Relaxed structures: Y5PdCu4

One point defect at a time was put into Y5PdCu4: Pd-on-Cu antisite (site 2 of 2); Y vacancy (site 3 of 3); Pd vacancy. The perfect cell has 40 atoms. Its lattice was held, and the atoms relaxed.

A neutral Pd-on-Cu antisite (site 2 of 2) in Y5PdCu4 (P4/mmm), 40-atom cell, relaxed in r2SCAN:
{"group": "I4mm", "cell": {"a": 6.975, "c": 34.37}, "sites": [["Cu", "2a", 0, 0, 0.1006], ["Cu", "2a", 0, 0, 0.2004], ["Cu", "2a", 0, 0, 0.2988], ["Cu", "2a", 0, 0, 0.6001], ["Cu", "2a", 0, 0, 0.7007], ["Cu", "2a", 0, 0, 0.7992], ["Cu", "2a", 0, 0, 0.8999], ["Cu", "4b", 0, 0.5, 0.1004], ["Cu", "4b", 0, 0.5, 0.2004], ["Cu", "4b", 0, 0.5, 0.2998], ["Cu", "4b", 0, 0.5, 0.3995], ["Pd", "2a", 0, 0, 0], ["Pd", "2a", 0, 0, 0.3999], ["Pd", "2a", 0, 0, 0.5008], ["Pd", "4b", 0, 0.5, 0.4998], ["Y", "8c", 0.2498, 0.2498, 0.0505], ["Y", "8c", 0.2498, 0.2498, 0.8498], ["Y", "8c", 0.2499, 0.2499, 0.25], ["Y", "8c", 0.2499, 0.2499, 0.9494], ["Y", "8c", 0.25, 0.25, 0.6503]]}

A neutral Pd-on-Cu antisite (site 2 of 2) in Y5PdCu4 (P4/mmm), 40-atom cell, relaxed in PBEsol:
{"group": "I4mm", "cell": {"a": 6.89, "c": 34.087}, "sites": [["Cu", "2a", 0, 0, 0.1007], ["Cu", "2a", 0, 0, 0.2004], ["Cu", "2a", 0, 0, 0.2987], ["Cu", "2a", 0, 0, 0.6003], ["Cu", "2a", 0, 0, 0.7006], ["Cu", "2a", 0, 0, 0.7993], ["Cu", "2a", 0, 0, 0.8996], ["Cu", "4b", 0, 0.5, 0.1006], ["Cu", "4b", 0, 0.5, 0.2004], ["Cu", "4b", 0, 0.5, 0.2997], ["Cu", "4b", 0, 0.5, 0.3993], ["Pd", "2a", 0, 0, 0.0001], ["Pd", "2a", 0, 0, 0.3999], ["Pd", "2a", 0, 0, 0.5007], ["Pd", "4b", 0, 0.5, 0.4999], ["Y", "8c", 0.2498, 0.2498, 0.0506], ["Y", "8c", 0.2498, 0.2498, 0.8497], ["Y", "8c", 0.2499, 0.2499, 0.9494], ["Y", "8c", 0.25, 0.25, 0.2499], ["Y", "8c", 0.25, 0.25, 0.1503]]}

A neutral Y vacancy (site 3 of 3) in Y5PdCu4 (P4/mmm), 40-atom cell, relaxed in r2SCAN:
{"group": "I4mm", "cell": {"a": 6.975, "c": 34.37}, "sites": [["Cu", "8c", 0.2207, 0.2207, 0.6471], ["Cu", "8c", 0.2308, 0.2308, 0.0526], ["Cu", "8c", 0.2325, 0.2325, 0.3481], ["Cu", "8c", 0.2495, 0.2495, 0.4502], ["Pd", "8c", 0.2295, 0.2295, 0.7521], ["Y", "2a", 0, 0, 0.0017], ["Y", "2a", 0, 0, 0.1148], ["Y", "2a", 0, 0, 0.2861], ["Y", "2a", 0, 0, 0.3986], ["Y", "2a", 0, 0, 0.4998], ["Y", "2a", 0, 0, 0.5962], ["Y", "2a", 0, 0, 0.6999], ["Y", "2a", 0, 0, 0.8038], ["Y", "2a", 0, 0, 0.9004], ["Y", "4b", 0, 0.5, 0.0005], ["Y", "4b", 0, 0.5, 0.0997], ["Y", "4b", 0, 0.5, 0.1989], ["Y", "4b", 0, 0.5, 0.3006], ["Y", "4b", 0, 0.5, 0.3998]]}

A neutral Y vacancy (site 3 of 3) in Y5PdCu4 (P4/mmm), 40-atom cell, relaxed in PBEsol:
{"group": "I4mm", "cell": {"a": 6.89, "c": 34.087}, "sites": [["Cu", "8c", 0.2202, 0.2202, 0.6469], ["Cu", "8c", 0.2276, 0.2276, 0.0529], ["Cu", "8c", 0.2289, 0.2289, 0.3478], ["Cu", "8c", 0.2496, 0.2496, 0.4502], ["Pd", "8c", 0.2276, 0.2276, 0.7522], ["Y", "2a", 0, 0, 0.0012], ["Y", "2a", 0, 0, 0.1153], ["Y", "2a", 0, 0, 0.2852], ["Y", "2a", 0, 0, 0.3994], ["Y", "2a", 0, 0, 0.5], ["Y", "2a", 0, 0, 0.5954], ["Y", "2a", 0, 0, 0.6996], ["Y", "2a", 0, 0, 0.8047], ["Y", "2a", 0, 0, 0.9005], ["Y", "4b", 0, 0.5, 0.0007], ["Y", "4b", 0, 0.5, 0.0996], ["Y", "4b", 0, 0.5, 0.1991], ["Y", "4b", 0, 0.5, 0.3005], ["Y", "4b", 0, 0.5, 0.3997]]}

A neutral Pd vacancy in Y5PdCu4 (P4/mmm), 40-atom cell, relaxed in r2SCAN:
{"group": "I4/mmm", "cell": {"a": 6.975, "c": 34.37}, "sites": [["Cu", "4e", 0, 0, 0.0982], ["Cu", "4e", 0, 0, 0.2001], ["Cu", "4e", 0, 0, 0.3014], ["Cu", "4e", 0, 0, 0.3991], ["Cu", "8g", 0, 0.5, 0.0998], ["Cu", "8g", 0, 0.5, 0.2006], ["Pd", "2a", 0, 0, 0], ["Pd", "4c", 0, 0.5, 0], ["Y", "8f", 0.25, 0.25, 0.25], ["Y", "16m", 0.2493, 0.2493, 0.4499], ["Y", "16m", 0.2494, 0.2494, 0.15]]}

A neutral Pd vacancy in Y5PdCu4 (P4/mmm), 40-atom cell, relaxed in PBEsol:
{"group": "I4/mmm", "cell": {"a": 6.89, "c": 34.087}, "sites": [["Cu", "4e", 0, 0, 0.0982], ["Cu", "4e", 0, 0, 0.2002], ["Cu", "4e", 0, 0, 0.3011], ["Cu", "4e", 0, 0, 0.3992], ["Cu", "8g", 0, 0.5, 0.1], ["Cu", "8g", 0, 0.5, 0.2004], ["Pd", "2a", 0, 0, 0], ["Pd", "4c", 0, 0.5, 0], ["Y", "8f", 0.25, 0.25, 0.25], ["Y", "16m", 0.2491, 0.2491, 0.4499], ["Y", "16m", 0.2493, 0.2493, 0.15]]}
